Relaxed structures: AuCu2Zn

Films of AuCu2Zn with (110) faces were cut to different thicknesses. Each has the bulk's composition, and bare surfaces. Indices refer to the conventional cell of the ordered crystal (Pmm2). The in-plane lattice was held at the bulk's, and all atoms relaxed.

AuCu2Zn (Pmm2), relaxed in PBEsol:
{"group": "Pmm2", "cell": {"a": 2.766, "b": 3.473, "c": 5.549}, "sites": [["Au", "1a", 0, 0, 0.4908], ["Cu", "1a", 0, 0, 0], ["Cu", "1d", 0.5, 0.5, 0.2192], ["Zn", "1d", 0.5, 0.5, 0.7674]]}

AuCu2Zn (Pmm2), relaxed in r2SCAN+SOC:
{"group": "Pmm2", "cell": {"a": 2.776, "b": 3.489, "c": 5.575}, "sites": [["Au", "1a", 0, 0, 0.4909], ["Cu", "1a", 0, 0, 0.0003], ["Cu", "1d", 0.5, 0.5, 0.2188], ["Zn", "1d", 0.5, 0.5, 0.7674]]}

The (110) surface of AuCu2Zn (Pmm2), 4.3 Å film, relaxed in r2SCAN:
8
Lattice="5.6038 0 0 0 4.4501 0 0 0 15.1683" pbc="T T F"
Zn 1.359 0.634 6.379
Au 2.811 2.884 6.363
Cu 4.317 0.616 6.618
Cu 0.045 2.832 6.58
Cu 0.045 1.138 8.588
Cu 4.317 3.354 8.551
Au 2.811 1.086 8.805
Zn 1.359 3.336 8.79

The (110) surface of AuCu2Zn (Pmm2), 4.3 Å film, relaxed in PBEsol:
8
Lattice="5.5484 0 0 0 4.4392 0 0 0 15.1683" pbc="T T F"
Zn 1.348 0.615 6.39
Au 2.787 2.859 6.395
Cu 4.273 0.596 6.61
Cu 0.04 2.81 6.583
Cu 0.04 1.15 8.586
Cu 4.273 3.364 8.559
Au 2.787 1.101 8.773
Zn 1.348 3.345 8.779

The (110) surface of AuCu2Zn (Pmm2), 6.5 Å film, relaxed in r2SCAN:
12
Lattice="5.6038 0 0 0 4.4501 0 0 0 17.3367" pbc="T T F"
Zn 1.321 0.706 6.348
Au 2.82 2.982 6.436
Cu 4.376 0.667 6.586
Cu 0.011 2.887 6.575
Cu 0.039 1.163 8.668
Au 2.821 1.163 8.668
Zn 1.33 3.388 8.668
Cu 4.351 3.388 8.668
Cu 4.376 1.66 10.75
Cu 0.011 3.89 10.762
Au 2.82 3.795 10.901
Zn 1.321 1.62 10.989

The (110) surface of AuCu2Zn (Pmm2), 6.5 Å film, relaxed in PBEsol:
12
Lattice="5.5484 0 0 0 4.4392 0 0 0 17.3367" pbc="T T F"
Zn 1.317 0.68 6.359
Au 2.798 2.946 6.456
Cu 4.321 0.643 6.588
Cu 0.012 2.858 6.583
Cu 0.034 1.16 8.668
Au 2.794 1.16 8.668
Zn 1.32 3.38 8.668
Cu 4.3 3.38 8.668
Cu 4.321 1.678 10.748
Cu 0.012 3.903 10.754
Au 2.798 3.814 10.881
Zn 1.317 1.641 10.978

The (110) surface of AuCu2Zn (Pmm2), 8.7 Å film, relaxed in r2SCAN:
16
Lattice="5.6038 0 0 0 4.4501 0 0 0 19.505" pbc="T T F"
Zn 1.332 0.786 6.356
Au 2.826 3.052 6.422
Cu 4.365 0.752 6.565
Cu 0.014 2.97 6.559
Cu 4.369 3.497 8.644
Cu 0.007 1.274 8.664
Au 2.841 1.279 8.685
Zn 1.312 3.501 8.659
Zn 1.312 1.633 10.846
Cu 0.007 3.86 10.841
Au 2.841 3.854 10.82
Cu 4.369 1.636 10.861
Cu 0.014 2.164 12.946
Cu 4.365 4.381 12.94
Au 2.826 2.081 13.083
Zn 1.332 4.348 13.149

The (110) surface of AuCu2Zn (Pmm2), 8.7 Å film, relaxed in PBEsol:
16
Lattice="5.5484 0 0 0 4.4392 0 0 0 19.505" pbc="T T F"
Zn 1.326 0.743 6.36
Au 2.802 3 6.445
Cu 4.313 0.71 6.571
Cu 0.012 2.922 6.57
Cu 0.009 1.247 8.669
Au 2.812 1.255 8.685
Zn 1.305 3.472 8.66
Cu 4.317 3.467 8.654
Zn 1.305 1.649 10.845
Cu 0.009 3.874 10.836
Au 2.812 3.866 10.82
Cu 4.317 1.654 10.851
Cu 0.012 2.199 12.935
Cu 4.313 4.411 12.934
Au 2.802 2.121 13.06
Zn 1.326 4.377 13.145

The (110) surface of AuCu2Zn (Pmm2), 10.8 Å film, relaxed in r2SCAN:
20
Lattice="5.6038 0 0 0 4.4501 0 0 0 21.6734" pbc="T T F"
Zn 1.331 0.895 6.355
Au 2.815 3.168 6.438
Cu 4.371 0.859 6.566
Cu 0.033 3.078 6.566
Cu 4.366 3.603 8.633
Cu 0.014 1.381 8.651
Au 2.834 1.377 8.68
Zn 1.31 3.604 8.687
Zn 1.291 1.745 10.837
Cu 4.386 1.745 10.837
Au 2.863 3.97 10.837
Cu 5.579 3.97 10.837
Cu 0.014 2.109 13.022
Au 2.834 2.113 12.994
Zn 1.31 4.336 12.986
Cu 4.366 4.337 13.041
Cu 0.033 0.412 15.107
Cu 4.371 2.631 15.107
Au 2.815 0.322 15.235
Zn 1.331 2.595 15.318

The (110) surface of AuCu2Zn (Pmm2), 10.8 Å film, relaxed in PBEsol:
20
Lattice="5.5484 0 0 0 4.4392 0 0 0 21.6734" pbc="T T F"
Zn 1.326 0.825 6.372
Au 2.793 3.087 6.465
Cu 4.317 0.79 6.581
Cu 0.027 3.004 6.585
Cu 0.014 1.33 8.662
Au 2.808 1.33 8.686
Cu 4.315 3.548 8.65
Zn 1.303 3.551 8.688
Zn 1.285 1.741 10.837
Cu 4.334 1.741 10.837
Au 2.831 3.96 10.837
Cu 5.531 3.96 10.837
Cu 0.014 2.152 13.011
Au 2.808 2.152 12.987
Zn 1.303 4.369 12.986
Cu 4.315 4.372 13.023
Cu 0.027 0.477 15.089
Cu 4.317 2.691 15.092
Au 2.793 0.395 15.208
Zn 1.326 2.656 15.301

The (110) surface of AuCu2Zn (Pmm2), 10.8 Å film, relaxed in r2SCAN+SOC:
20
Lattice="5.5763 0 0 0 4.4576 0 0 0 21.6734" pbc="T T F"
Zn 1.334 0.831 6.353
Au 2.803 3.104 6.453
Cu 4.341 0.797 6.565
Cu 0.028 3.02 6.565
Cu 4.34 3.555 8.639
Cu 0.013 1.328 8.654
Au 2.822 1.328 8.679
Zn 1.309 3.558 8.682
Zn 1.292 1.748 10.837
Cu 4.359 1.748 10.837
Au 2.846 3.977 10.837
Cu 5.556 3.977 10.837
Cu 0.013 2.168 13.02
Au 2.822 2.168 12.994
Zn 1.309 4.395 12.991
Cu 4.34 4.398 13.034
Cu 0.028 0.476 15.109
Cu 4.341 2.699 15.108
Au 2.803 0.392 15.221
Zn 1.334 2.665 15.32
